Relaxed structures: VRuCoGa

One point defect at a time was put into VRuCoGa: Ru vacancy; V-on-Ru antisite. The perfect cell has 32 atoms. Its lattice was held, and the atoms relaxed.

VRuCoGa (P4mm), spin-polarized, relaxed in r2SCAN:
{"group": "P4mm", "cell": {"a": 2.973, "c": 5.738}, "sites": [["Co", "1b", 0.5, 0.5, 0.2427], ["Ga", "1a", 0, 0, 0.4772], ["Ru", "1b", 0.5, 0.5, 0.7559], ["V", "1a", 0, 0, 0.9973]]}

A neutral Ru vacancy in VRuCoGa (P4mm), 32-atom cell, spin-polarized, relaxed in r2SCAN (doubtful: the result may have an error that comes from the set-up or the analysis):
{"group": "I4mm", "cell": {"a": 8.41, "c": 11.476}, "sites": [["Co", "2a", 0, 0, 0.1099], ["Co", "2a", 0, 0, 0.6248], ["Co", "4b", 0, 0.5, 0.1184], ["Co", "8c", 0.246, 0.246, 0.1227], ["Ga", "8d", 0, 0.2384, 0.2452], ["Ga", "8d", 0, 0.2537, 0.7374], ["Ru", "2a", 0, 0, 0.8741], ["Ru", "4b", 0, 0.5, 0.3764], ["Ru", "8c", 0.2483, 0.2483, 0.8782], ["V", "8d", 0, 0.2379, 0.4967], ["V", "8d", 0, 0.2523, 0.9992]]}

A neutral Ru vacancy in VRuCoGa (P4mm), 32-atom cell, spin-polarized, relaxed in PBEsol (doubtful: the result may have an error that comes from the set-up or the analysis):
{"group": "I4mm", "cell": {"a": 8.367, "c": 11.352}, "sites": [["Co", "2a", 0, 0, 0.1095], ["Co", "2a", 0, 0, 0.6128], ["Co", "4b", 0, 0.5, 0.1169], ["Co", "8c", 0.2433, 0.2433, 0.1219], ["Ga", "8d", 0, 0.2372, 0.2467], ["Ga", "8d", 0, 0.2515, 0.7369], ["Ru", "2a", 0, 0, 0.8718], ["Ru", "4b", 0, 0.5, 0.375], ["Ru", "8c", 0.2489, 0.2489, 0.8781], ["V", "8d", 0, 0.2412, 0.4981], ["V", "8d", 0, 0.2518, 0.0027]]}

A neutral V-on-Ru antisite in VRuCoGa (P4mm), 32-atom cell, spin-polarized, relaxed in r2SCAN (doubtful):
{"group": "I4mm", "cell": {"a": 8.41, "c": 11.476}, "sites": [["Co", "2a", 0, 0, 0.1179], ["Co", "2a", 0, 0, 0.6249], ["Co", "4b", 0, 0.5, 0.1201], ["Co", "8c", 0.2498, 0.2498, 0.1205], ["Ga", "8d", 0, 0.2491, 0.24], ["Ga", "8d", 0, 0.2512, 0.7387], ["Ru", "2a", 0, 0, 0.8776], ["Ru", "4b", 0, 0.5, 0.3778], ["Ru", "8c", 0.2475, 0.2475, 0.8783], ["V", "2a", 0, 0, 0.3811], ["V", "8d", 0, 0.2439, 0.4976], ["V", "8d", 0, 0.2515, 0.9987]]}

A neutral V-on-Ru antisite in VRuCoGa (P4mm), 32-atom cell, spin-polarized, relaxed in PBEsol (doubtful: the result may have an error that comes from the set-up or the analysis):
{"group": "I4mm", "cell": {"a": 8.367, "c": 11.352}, "sites": [["Co", "2a", 0, 0, 0.1195], ["Co", "2a", 0, 0, 0.6246], ["Co", "4b", 0, 0.5, 0.1185], ["Co", "8c", 0.2486, 0.2486, 0.1188], ["Ga", "8d", 0, 0.2489, 0.2407], ["Ga", "8d", 0, 0.2513, 0.7382], ["Ru", "2a", 0, 0, 0.8768], ["Ru", "4b", 0, 0.5, 0.3762], ["Ru", "8c", 0.2475, 0.2475, 0.8766], ["V", "2a", 0, 0, 0.3823], ["V", "8d", 0, 0.2434, 0.4991], ["V", "8d", 0, 0.2517, 0.0016]]}
